Relaxed structures: Hg3ZnS2Se2

One point defect at a time was put into Hg3ZnS2Se2: S vacancy; Zn vacancy; Hg-on-Zn antisite. The perfect cell has 32 atoms. Its lattice was held, and the atoms relaxed.

A neutral S vacancy in Hg3ZnS2Se2 (Cmm2), 32-atom cell, relaxed in r2SCAN:
31
Lattice="-8.3309 0 5.9137 8.3309 0 5.9137 0 8.414 -5.9137" pbc="T T T"
Se -0.167 6.469 -4.425
Hg -2.265 6.849 -2.657
S 2.189 4.226 -1.387
Hg -0.076 4.15 -0.067
Se -4.172 6.353 1.217
Se -4.185 2.253 1.413
Se 4.146 6.161 1.413
Se -0.041 6.406 1.397
Se -0.167 1.945 1.488
Hg 2.052 2.157 2.934
Hg -6.279 6.257 2.934
Hg 6.084 2.152 3.041
Hg -2.247 6.262 3.041
Hg -6.287 2.07 3.093
Hg 2.043 6.344 3.093
Hg -2.265 1.565 3.257
S -2.233 4.084 4.437
S 6.097 4.33 4.437
S 2.068 0 4.453
S 2.189 4.188 4.527
S -6.338 0 4.587
Hg -3.572 0 5.333
Zn -4.134 4.168 5.823
Zn 4.197 4.246 5.823
Hg -0.076 4.264 5.847
Hg 4.262 0 5.93
Zn 0.62 0 6.184
Se -4.172 2.061 7.131
Se -0.041 2.008 7.311
S -1.936 0 10.393
Zn 0.018 0 11.763

A neutral S vacancy in Hg3ZnS2Se2 (Cmm2), 32-atom cell, relaxed in PBEsol:
31
Lattice="-8.258 0 5.8795 8.258 0 5.8795 0 8.3409 -5.8795" pbc="T T T"
Se -0.173 6.412 -4.397
Hg -2.249 6.809 -2.624
S 2.16 4.192 -1.381
Hg -0.082 4.107 -0.07
Se -4.134 6.295 1.22
Se -4.133 2.229 1.405
Se 4.125 6.112 1.405
Se -0.035 6.336 1.399
Se -0.173 1.929 1.483
Hg 2.032 2.133 2.917
Hg -6.226 6.208 2.917
Hg 6.051 2.135 3.025
Hg -2.207 6.206 3.025
Hg -6.217 2.067 3.065
Hg 2.041 6.274 3.065
Hg -2.249 1.532 3.255
S 2.057 0 4.421
S -2.211 4.034 4.4
S 6.047 4.307 4.4
S -6.272 0 4.542
S 2.16 4.149 4.499
Hg -3.602 0 5.319
Zn -4.099 4.134 5.785
Hg -0.082 4.234 5.81
Zn 4.159 4.207 5.785
Hg 4.215 0 5.883
Zn 0.61 0 6.149
Se -4.134 2.046 7.1
Se -0.035 2.005 7.278
S -1.922 0 10.33
Zn 0.024 0 11.696

A neutral Zn vacancy in Hg3ZnS2Se2 (Cmm2), 32-atom cell, relaxed in r2SCAN:
{"group": "Fmm2", "cell": {"a": 16.662, "b": 16.828, "c": 11.827}, "sites": [["Hg", "8c", 0, 0.2455, 0.989], ["Hg", "8d", 0.2488, 0, 0.5121], ["Hg", "16e", 0.1166, 0.1303, 0.7464], ["Hg", "16e", 0.129, 0.1188, 0.2399], ["S", "8d", 0.1162, 0, 0.6212], ["S", "8d", 0.1188, 0, 0.1142], ["S", "16e", 0.1312, 0.2489, 0.1176], ["Se", "8c", 0, 0.1075, 0.8902], ["Se", "8c", 0, 0.1174, 0.3802], ["Se", "16e", 0.2486, 0.1321, 0.8831], ["Zn", "4a", 0, 0, 0.5089], ["Zn", "8b", 0.25, 0.25, 0.0093]]}

A neutral Zn vacancy in Hg3ZnS2Se2 (Cmm2), 32-atom cell, relaxed in PBEsol:
{"group": "Fmm2", "cell": {"a": 16.516, "b": 16.682, "c": 11.759}, "sites": [["Hg", "8c", 0, 0.2446, 0.9909], ["Hg", "8d", 0.2495, 0, 0.5114], ["Hg", "16e", 0.1166, 0.1293, 0.7465], ["Hg", "16e", 0.1284, 0.119, 0.2395], ["S", "8d", 0.1168, 0, 0.621], ["S", "8d", 0.1177, 0, 0.1132], ["S", "16e", 0.1306, 0.2491, 0.1182], ["Se", "8c", 0, 0.1057, 0.8913], ["Se", "8c", 0, 0.1183, 0.3801], ["Se", "16e", 0.2486, 0.1319, 0.8824], ["Zn", "4a", 0, 0, 0.5083], ["Zn", "8b", 0.25, 0.25, 0.0095]]}

A neutral Hg-on-Zn antisite in Hg3ZnS2Se2 (Cmm2), 32-atom cell, relaxed in r2SCAN:
{"group": "Fmm2", "cell": {"a": 16.662, "b": 16.828, "c": 11.827}, "sites": [["Hg", "4a", 0, 0, 0.0185], ["Hg", "8c", 0, 0.2472, 0.498], ["Hg", "8d", 0.2473, 0, 0.4971], ["Hg", "16e", 0.1259, 0.1252, 0.7396], ["Hg", "16e", 0.1272, 0.1283, 0.2464], ["S", "8d", 0.1172, 0, 0.6177], ["S", "8d", 0.1298, 0, 0.1299], ["S", "16e", 0.1316, 0.2497, 0.117], ["Se", "8c", 0, 0.115, 0.381], ["Se", "8c", 0, 0.1231, 0.8757], ["Se", "16e", 0.248, 0.1341, 0.8846], ["Zn", "4a", 0, 0, 0.5097], ["Zn", "8b", 0.25, 0.25, 0.0113]]}

A neutral Hg-on-Zn antisite in Hg3ZnS2Se2 (Cmm2), 32-atom cell, relaxed in PBEsol:
{"group": "Fmm2", "cell": {"a": 16.516, "b": 16.682, "c": 11.759}, "sites": [["Hg", "4a", 0, 0, 0.0143], ["Hg", "8c", 0, 0.247, 0.5003], ["Hg", "8d", 0.2473, 0, 0.4997], ["Hg", "16e", 0.126, 0.1256, 0.7395], ["Hg", "16e", 0.1272, 0.1277, 0.2462], ["S", "8d", 0.1174, 0, 0.6184], ["S", "8d", 0.1288, 0, 0.1291], ["S", "16e", 0.1314, 0.2494, 0.1172], ["Se", "8c", 0, 0.1154, 0.3808], ["Se", "8c", 0, 0.1241, 0.8751], ["Se", "16e", 0.248, 0.1335, 0.8842], ["Zn", "4a", 0, 0, 0.5093], ["Zn", "8b", 0.25, 0.25, 0.0104]]}
